Computed properties of NiMn2Zn (P4/mmm)

NiMn2Zn was derived from NiCu2Zn (P4/mmm) by replacing Cu by Mn.

How was it computed?
Our DFT code relaxed the cell in PBEsol, with our DFT code's soft PAW datasets, plane waves to 420 eV, Gaussian smearing of 0.1 eV. A copy was also relaxed with the machine-learned potential MACE-MPA-0 and r2SCAN (VASP).

Computing times, on virtual CPUs of a shared Intel Xeon (Granite Rapids) server
Method | k-points | One run
PBEsol (our DFT code) | 11×11×11 | 2.2 min on 1 CPU
r2SCAN (VASP) | 11×11×11 | not given
MACE-MPA-0 | n/a | under 1 s on 1 CPU
One run is the wall time to compute the 4-atom cell from scratch, at fixed geometry with those k-points, plus any analysis of its bands, orbitals and charges, which differs between methods.

The cell's proportions changed by 45% as it relaxed. The density of states is a broadened average over interpolated bands, and can be 20% or more from the value at the Fermi level itself. The formation energy's elemental references include antiferromagnetic fcc Mn. Bulk NiMn2Zn was computed with parallel spins. At its relaxed geometry under PBEsol, one antiparallel start ends about 40 meV per magnetic atom higher, and no other order was tried.

Where are the atoms?
The crystal is tetragonal (P4/mmm). Its primitive cell in fractional coordinates:
a, b, c = 4.108, 4.108, 2.911 Å; α, β, γ = 90°, 90°, 90°
Ni 0 0 0
Mn 0 0.5 0.5
Mn 0.5 0 0.5
Zn 0.5 0.5 0

What is known of its stability?
At 0 K, PBEsol finds no imaginary vibration at the zone centre. In PBEsol it is unstable against its elements.

What does the calculation predict?
Property | PBEsol | MACE-MPA-0 | r2SCAN
Formation energy (eV/atom) | 0.093 | −0.019 | n/a
Spin moment per atom (μB) | 1.79 | n/a | 2.08
Volume per atom (Å³) | 12.28 | 13.11 | 13.22
Bulk modulus (GPa) | 147 | 131 | n/a
Density of states at E_F (states/eV per atom) | 0.59 | n/a | 0.41
Shear modulus (GPa) | 63 | 47 | n/a
Debye temperature from elasticity (K) | 408 | 357 | n/a
Highest phonon at Γ (cm⁻¹) | 299 | 273 | n/a

It has no band gap in PBEsol, and the states at the Fermi level are mainly Mn d and Ni d.